Crystal record: Ca2RhPd3Ge4 (P-4m2)

The starting structure is a calculated one from the Alexandria database (agm004512934).

Method
We optimised the atoms and lattice with plane-wave r2SCAN in our DFT code, keeping the symmetry. For comparison we relaxed it with PBEsol (our DFT code), the machine-learned potential PET-OMat-S and the hybrid HSE06 (our DFT code).

Computing times, on virtual CPUs of a shared AMD EPYC server
Method | k-points | One run
r2SCAN (our DFT code) | 7×7×3 | 56 s on 1 CPU
r2SCAN (GPAW) | 7×7×3 | not given
PBEsol (our DFT code) | 7×7×3 | 32 s on 1 CPU
r2SCAN (our DFT code, second run) | 7×7×3 | 33 s on 1 CPU
HSE06 (our DFT code) | 7×7×3 | 47 s on 6 CPUs
PET-OMat-S | n/a | under 1 s on 1 CPU
One run is the wall time to compute the 10-atom cell from scratch, at fixed geometry with those k-points, plus any analysis of its bands, orbitals and charges, which differs between methods.

HSE06 tends to make a metal's bands too wide and its moments too large, so a GGA is often nearer to measurement. The density of states is a broadened average over interpolated bands, and can be 20% or more from the value at the Fermi level itself.

Structure
data_Ca2RhPd3Ge4
_symmetry_space_group_name_H-M 'P-4m2'
_symmetry_Int_Tables_number 115
_cell_length_a 4.143
_cell_length_b 4.143
_cell_length_c 10.703
_cell_angle_alpha 90
_cell_angle_beta 90
_cell_angle_gamma 90
loop_
_atom_site_label
_atom_site_fract_x
_atom_site_fract_y
_atom_site_fract_z
Ca1 0 0.5 0.2512
Ge1 0.5 0.5 0.5
Ge2 0 0 0.5
Ge3 0.5 0 0.1295
Rh1 0 0 0
Pd1 0.5 0.5 0
Pd2 0.5 0 0.3612

Properties
Method | Formation energy (eV/atom) | Bulk modulus (GPa) | Density of states within 0.4 eV of E_F (states/eV per atom) | Shear modulus (GPa)
r2SCAN | −0.725 | n/a | 0.43 | n/a
PBEsol | −0.738 | 111 | 0.44 | 38
PET-OMat-S | −0.694 | 91 | n/a | 26
HSE06 | −0.796 | 106 | 0.35 | 41

Stability
At 0 K, PBEsol finds no imaginary vibration at the zone centre.